Relaxed structures: Hf2Au

Films of Hf2Au with (001) faces were cut to different thicknesses. Each has the bulk's composition, and bare surfaces. The in-plane lattice was held at the bulk's, and all atoms relaxed.

The (001) surface of Hf2Au (I4/mmm), 11.6 Å film, relaxed in PBEsol (Quantum ESPRESSO):
6
Lattice="3.2084 0 0 0 3.2084 0 0 0 22.5265" pbc="T T F"
Hf 0 0 6.586
Au 1.604 1.604 8.417
Hf 0 0 10.251
Hf 1.604 1.604 12.276
Au 0 0 14.109
Hf 1.604 1.604 15.941
